Tetragonal MgTaCu2 from first principles

This crystal was derived from MgTaIr2 (P4/mmm) by replacing Ir by Cu.

We optimised the atoms and lattice with plane-wave r2SCAN in our DFT code, keeping the symmetry. For comparison we relaxed it with PBEsol (our DFT code).

Computing times, on virtual CPUs of a shared AMD EPYC server
Method | k-points | One run
r2SCAN (our DFT code) | 13×13×6 | 40 s on 1 CPU
PBEsol (our DFT code) | 13×13×6 | 26 s on 1 CPU
LAK (VASP) | 13×13×6 | not given
mBEEF (VASP) | 13×13×6 | not given
HSE06 (our DFT code) | 11×11×5 | 40 s on 4 CPUs
HSE03 (our DFT code) | 11×11×5 | 42 s on 4 CPUs
One run is the wall time to compute the 4-atom cell from scratch, at fixed geometry with those k-points, plus any analysis of its bands, orbitals and charges, which differs between methods.

The plasma energy is the unscreened one, from the bands' slopes on the Fermi surface, which was sampled on a fine grid of its own, and not on the k-mesh. It is not the plasmon's energy, which is shifted by transitions between bands. Among metals that have been measured, Drude fits to optical data mostly come within 10% of such values for simple and noble metals. They are up to about 40% lower for transition metals and their compounds, and lower still for strongly correlated ones. The mean over directions is a root mean square. Spin-orbit coupling can matter with Ta: in tests on metals with 5d elements, it lowered the plasma energy by 5% typically and 17% at most. The resistivity is only the part that phonons cause in a perfect, ordered crystal, by the Boltzmann equation with harmonic phonons and no thermal expansion. In tests, half of 74 compounds measured 1.1 to 2 times r2SCAN's value, or 1.2 to 2.1 times PBEsol's, in part from their defects. A quarter measured more, carbides often several times as much, and a few about a third less than was computed. Spin-orbit coupling is left out, and can matter with Ta: in tests with Ta, W, Re, Ir and Pt, leaving it out put the resistivity 4 to 36% low. The mean over directions is the inverse of the mean conductivity, and is near a polycrystal's value.

The crystal is tetragonal (P4/mmm). Its primitive cell in fractional coordinates:
a, b, c = 2.879, 2.879, 7.174 Å; α, β, γ = 90°, 90°, 90°
Mg 0 0 0
Ta 0 0 0.5
Cu 0.5 0.5 0.2493
Cu 0.5 0.5 0.7507

At 0 K, r2SCAN finds no imaginary vibration in a supercell of 128 atoms. In r2SCAN it is unstable against its elements.

Formation energy (eV/atom): r2SCAN gives 0.051, PBEsol gives 0.045
Volume per atom (Å³): r2SCAN gives 14.87, PBEsol gives 14.67
Resistivity from phonons at 300 K (mean over directions), in μΩ cm: r2SCAN gives 15.2, PBEsol gives 16.5
Drude plasma energy (mean over directions), in eV: r2SCAN gives 6.44, PBEsol gives 6.43

It has no band gap in r2SCAN. It has none in HSE06 or HSE03 either. The machine-learned potential SevenNet-l3i5 has no result, as it relaxes the crystal to another structure.